NbMo2W (Ama2)

NbMo2W was modelled from W (Pm-3n) by replacing 75% of the W by Nb in an ordered pattern, then replacing 66.7% of the Nb by Mo in an ordered pattern.

Our DFT code relaxed the cell in r2SCAN, with our DFT code's soft PAW datasets, plane waves to 500 eV, Gaussian smearing of 0.1 eV. A copy was also relaxed with the hybrid HSE06 (our DFT code), PBEsol (our DFT code) and the machine-learned potential PET-OMat-S.

Computing times, on virtual CPUs of a shared AMD EPYC server
Method | k-points | One run
r2SCAN (our DFT code) | 7×7×7 | 63 s on 1 CPU
r2SCAN (VASP) | 7×7×7 | not given
PBEsol (our DFT code) | 7×7×7 | 47 s on 1 CPU
r2SCAN+SOC (our DFT code) | 7×7×7 | 85 s on 2 CPUs
HSE06 (our DFT code) | 6×6×6 | 91 s on 4 CPUs
HSE12 (our DFT code) | 6×6×6 | 1.7 min on 4 CPUs
PET-OMat-S | n/a | under 1 s on 1 CPU
One run is the wall time to compute the 8-atom cell from scratch, at fixed geometry with those k-points, plus any analysis of its bands, orbitals and charges, which differs between methods.

HSE06 tends to make a metal's bands too wide and its moments too large, so a GGA is often nearer to measurement. The density of states is a broadened average over interpolated bands, and can be 20% or more from the value at the Fermi level itself.

{"space_group": "Ama2 (No. 40)", "abc_angstrom": [5.096, 7.197, 7.197], "angles": [90, 90, 90], "sites": [["W", "4b", 0.75, 0.2433, 0.2506], ["Mo", "4a", 0, 0, 0.5036], ["Mo", "4b", 0.25, 0.1267, 0.1227], ["Nb", "4b", 0.25, 0.3755, 0.3731]]}

Formation energy (eV/atom): r2SCAN gives 0.061, HSE06 gives 0.069, PBEsol gives 0.056, PET-OMat-S gives 0.065
Volume per atom (Å³): r2SCAN gives 16.50, HSE06 gives 16.29, PBEsol gives 16.18, PET-OMat-S gives 16.77
Bulk modulus (GPa): PBEsol gives 260, PET-OMat-S gives 231
Density of states within 0.4 eV of E_F (states/eV per atom): r2SCAN gives 0.69, HSE06 gives 0.54, PBEsol gives 0.74
Shear modulus (GPa): PBEsol gives 83, PET-OMat-S gives 78
Debye temperature from elasticity (K): PBEsol gives 348, PET-OMat-S gives 338

It has no band gap in r2SCAN, and the states at the Fermi level are mainly Mo d and W d. It has none in HSE06 or HSE12 either.

At 0 K, r2SCAN finds no imaginary vibration at the zone centre. In r2SCAN it is unstable against its elements.